Relaxed structures: In5AsSb4

Films of In5AsSb4 with (11-20) faces were cut to different thicknesses. Each has the bulk's composition, and bare surfaces. Indices refer to the conventional cell of the ordered crystal (R-3m). On the cubic axes of the simpler crystal in which As and Sb aren't told apart, (11-20) is of the type {110}. The in-plane lattice was held at the bulk's, and all atoms relaxed.

The (11-20) surface of In5AsSb4 (R-3m), 4.2 Å film, relaxed in PBEsol:
20
Lattice="17.6584 -0.0001 0 -0.9894 7.1718 0 0 0 15.0899" pbc="T T F"
Sb 7.139 2.764 5.81
Sb 9.53 4.408 5.81
Sb 13.186 0.622 5.93
Sb 3.483 6.549 5.93
In 8.829 0 6.496
As -0.495 3.586 6.692
In 15.704 1.285 7.062
In 11.464 2.578 7.132
In 5.205 4.594 7.132
In 0.965 5.887 7.062
In 5.7 1.008 7.958
In 1.46 2.301 8.028
In 15.209 4.87 8.028
In 10.969 6.164 7.958
As 0 0 8.398
In 8.335 3.586 8.594
Sb 3.978 2.963 9.16
Sb 12.691 4.208 9.16
Sb 10.025 0.822 9.28
Sb 6.644 6.35 9.28

The (11-20) surface of In5AsSb4 (R-3m), 6.3 Å film, relaxed in PBEsol:
30
Lattice="17.6584 -0.0001 0 -0.9894 7.1718 0 0 0 17.1798" pbc="T T F"
In 8.829 0 5.763
In 11.257 1.951 6.09
Sb 7.116 2.75 6.066
Sb 9.553 4.422 6.066
In 5.412 5.22 6.09
As -0.495 3.586 6.475
In 1.639 1.748 6.955
In 15.03 5.424 6.955
Sb 13.835 0.701 7.141
Sb 2.834 6.471 7.141
As 0 0 8.59
Sb 9.953 0.876 8.59
In 5.71 1.413 8.59
In 16.104 2.291 8.59
Sb 13.075 3.461 8.59
In 8.335 3.586 8.59
Sb 3.594 3.711 8.59
In 0.565 4.881 8.59
In 10.959 5.759 8.59
Sb 6.716 6.296 8.59
Sb 13.835 0.701 10.039
Sb 2.834 6.471 10.039
In 1.639 1.748 10.224
In 15.03 5.424 10.224
As -0.495 3.586 10.705
In 11.257 1.951 11.09
Sb 7.116 2.75 11.114
Sb 9.553 4.422 11.114
In 5.412 5.22 11.09
In 8.829 0 11.417

The (11-20) surface of In5AsSb4 (R-3m), 8.4 Å film, relaxed in PBEsol:
40
Lattice="17.6584 -0.0001 0 -0.9894 7.1718 0 0 0 19.2696" pbc="T T F"
Sb 6.818 2.27 6.275
Sb 9.851 4.901 6.275
Sb 14.123 0.659 6.359
Sb 2.546 6.513 6.359
In 12.039 2.814 6.633
As -0.495 3.586 6.612
In 4.63 4.358 6.633
In 8.829 0 6.654
In 1.418 1.505 6.899
In 15.251 5.666 6.899
In 5.194 0.796 8.232
In 11.475 6.376 8.232
In 15.737 2.1 8.371
In 8.335 3.586 8.39
In 0.932 5.072 8.371
As 0 0 8.695
Sb 10.425 1.427 8.662
Sb 3.16 2.975 8.744
Sb 13.509 4.197 8.744
Sb 6.244 5.745 8.662
Sb 14.003 0.611 10.526
Sb 2.666 6.561 10.526
Sb 6.739 2.159 10.607
As -0.495 3.586 10.575
Sb 9.93 5.013 10.607
In 8.829 0 10.879
In 1.427 1.486 10.899
In 15.242 5.686 10.899
In 11.97 2.79 11.038
In 4.699 4.382 11.038
In 15.745 2.081 12.371
In 0.924 5.091 12.371
In 5.124 0.772 12.636
In 8.335 3.586 12.616
In 11.545 6.4 12.636
As 0 0 12.658
Sb 3.04 2.927 12.911
Sb 13.629 4.244 12.911
Sb 10.346 1.315 12.995
Sb 6.323 5.856 12.995
